Ba2RuInO6 (Fm-3m)

The starting structure is a calculated one from the Alexandria database (agm002299462).

Our DFT code relaxed the cell in r2SCAN, with our DFT code's soft PAW datasets, plane waves to 500 eV, Gaussian smearing of 0.1 eV. That geometry also served for PBEsol+SOC (VASP). A copy was also relaxed with the hybrid HSE06 (our DFT code) and PBEsol (our DFT code).

Computing times, on virtual CPUs of a shared AMD EPYC server
Method | k-points | One run
r2SCAN (our DFT code) | 7×7×7 | 62 s on 1 CPU
PBEsol (our DFT code) | 7×7×7 | 33 s on 1 CPU
PBEsol+SOC (VASP) | 7×7×7 | not given
TASK (VASP) | 7×7×7 | not given
r2SCAN (our DFT code, second run) | 7×7×7 | 36 s on 1 CPU
HSE06 (our DFT code) | 7×7×7 | 38 s on 12 CPUs
HSEsol (our DFT code) | 7×7×7 | 54 s on 8 CPUs
PBEsol+DMFT (w2dynamics) | 12×12×12 | not given
One run is the wall time to compute the 10-atom cell from scratch, at fixed geometry with those k-points, plus any analysis of its bands, orbitals and charges, which differs between methods. DMFT's k-points and times are for primitive cells, which can have fewer atoms, and one run covers its bands and all the iterations of its loop.

Bulk Ba2RuInO6 was computed with parallel spins. At its relaxed geometry under PBEsol, the lower of two antiparallel starts ends about 55 meV per magnetic atom lower, so the moment, gap and stability given are not the ground state's.

Property | r2SCAN | HSE06 | PBEsol | PBEsol+SOC
Band gap (eV) | 1.10 | 2.41 | 0.29 | 0.26
Formation energy (eV/atom) | −2.213 | −2.002 | −2.010 | n/a
Spin moment per atom (μB) | 0.30 | 0.30 | 0.30 | 0.30
Volume per atom (Å³) | 13.86 | 13.72 | 13.64 | n/a
Bulk modulus (GPa) | n/a | 158 | 154 | n/a
Harmonic-mean electron mass (m_e) | 1.614 | 1.514 | n/a | n/a

In r2SCAN the valence edge is mainly O p and Ru d; the conduction edge is mainly Ru d. Dynamical mean-field theory (PBEsol+DMFT in w2dynamics; U = 4.8 eV and J = 0.62 eV on Ru d; a static U of 8 eV on O p) describes the paramagnet at 600 K. Such results depend on U and J, and a gap is typically 0.6 eV off. The paramagnet is an insulator, whose states are 52% Ru d just below the gap and 74% just above. It has a gap of about 1.3 eV and unscreened d moments of up to 2.4 μB.

At 0 K, r2SCAN finds no imaginary vibration at the zone centre, though PBEsol finds it unstable in this magnetic order.

data_Ba2RuInO6
_symmetry_space_group_name_H-M 'Fm-3m'
_symmetry_Int_Tables_number 225
_cell_length_a 8.216
_cell_length_b 8.216
_cell_length_c 8.216
_cell_angle_alpha 90
_cell_angle_beta 90
_cell_angle_gamma 90
loop_
_atom_site_label
_atom_site_fract_x
_atom_site_fract_y
_atom_site_fract_z
O1 0 0 0.2614
Ru1 0 0 0.5
In1 0 0 0
Ba1 0.25 0.25 0.25

In has 6 O at 2.15 Å; Ru has 6 O at 1.96 Å.